Relaxed structures: Cu8Al3

In Cu8Al3, every Al atom was replaced by Ti or Ag. Each began in the structure of Cu8Al3, and the atoms and the lattice relaxed within its symmetry.

Cu8Al3 (C2/m), relaxed in PBEsol (VASP):
{"group": "C2/m", "cell": {"a": 8.235, "b": 3.559, "c": 9.369, "beta": 104.79}, "sites": [["Al", "2a", 0, 0, 0], ["Al", "4i", 0.0985, 0, 0.6424], ["Cu", "4i", 0.0463, 0.5, 0.8192], ["Cu", "4i", 0.1337, 0.5, 0.4538], ["Cu", "4i", 0.1782, 0, 0.2713], ["Cu", "4i", 0.2263, 0.5, 0.0899]]}

Cu8Ti3 (C2/m), spin-polarized, relaxed in PBEsol (VASP):
{"group": "C2/m", "cell": {"a": 7.934, "b": 3.778, "c": 9.733, "beta": 108.02}, "sites": [["Cu", "4i", 0.0531, 0.5, 0.8195], ["Cu", "4i", 0.1354, 0.5, 0.4567], ["Cu", "4i", 0.1692, 0, 0.2734], ["Cu", "4i", 0.223, 0.5, 0.0901], ["Ti", "2a", 0, 0, 0], ["Ti", "4i", 0.1038, 0, 0.6412]]}

Cu8Ag3 (C2/m), relaxed in PBEsol (VASP):
{"group": "C2/m", "cell": {"a": 8.329, "b": 3.691, "c": 9.556, "beta": 105.65}, "sites": [["Ag", "2a", 0, 0, 0], ["Ag", "4i", 0.0916, 0, 0.6411], ["Cu", "4i", 0.0444, 0.5, 0.8196], ["Cu", "4i", 0.1416, 0.5, 0.4537], ["Cu", "4i", 0.1816, 0, 0.2716], ["Cu", "4i", 0.2277, 0.5, 0.0897]]}
